Relaxed structures: Al4PAs3

Shear strain was applied to Al4PAs3 between [001] and [010]. The strain is the decrease of the right angle between them, in hundredths of a radian. Indices refer to the conventional cell of the ordered crystal (Amm2). On the cubic axes of the simpler crystal in which P and As aren't told apart, [001] is of the type <100> and [010] is of the type <110>. Only the atoms relaxed in the strained cells.

Al4PAs3 (Amm2), +1.8% shear strain between [001] and [010], relaxed in PBEsol (VASP):
{"group": "Pm", "cell": {"a": 6.831, "b": 3.982, "c": 6.947, "beta": 109.43}, "sites": [["Al", "1a", 0.0056, 0, 0.9962], ["Al", "1a", 0.5005, 0, 0.5011], ["Al", "1b", 0.0041, 0.5, 0.5084], ["Al", "1b", 0.4938, 0.5, 0.9981], ["As", "1a", 0.123, 0, 0.3733], ["As", "1a", 0.6246, 0, 0.8746], ["As", "1b", 0.6245, 0.5, 0.3737], ["P", "1b", 0.1239, 0.5, 0.8746]]}

Al4PAs3 (Amm2), +3.6% shear strain between [001] and [010], relaxed in PBEsol (VASP):
{"group": "Pm", "cell": {"a": 6.772, "b": 3.982, "c": 7.006, "beta": 109.43}, "sites": [["Al", "1a", 0.0066, 0, 0.997], ["Al", "1a", 0.5013, 0, 0.5018], ["Al", "1b", 0.0052, 0.5, 0.5095], ["Al", "1b", 0.495, 0.5, 0.9991], ["As", "1a", 0.1217, 0, 0.3724], ["As", "1a", 0.6235, 0, 0.8734], ["As", "1b", 0.6236, 0.5, 0.3729], ["P", "1b", 0.1231, 0.5, 0.8739]]}

Al4PAs3 (Amm2), +5.4% shear strain between [001] and [010], relaxed in PBEsol (VASP):
{"group": "Pm", "cell": {"a": 6.714, "b": 3.982, "c": 7.065, "beta": 109.45}, "sites": [["Al", "1a", 0.0076, 0, 0.9978], ["Al", "1a", 0.5022, 0, 0.5026], ["Al", "1b", 0.0064, 0.5, 0.5105], ["Al", "1b", 0.4962, 0.5, 0.0001], ["As", "1a", 0.1204, 0, 0.3714], ["As", "1a", 0.6224, 0, 0.8723], ["As", "1b", 0.6226, 0.5, 0.3721], ["P", "1b", 0.1223, 0.5, 0.8732]]}
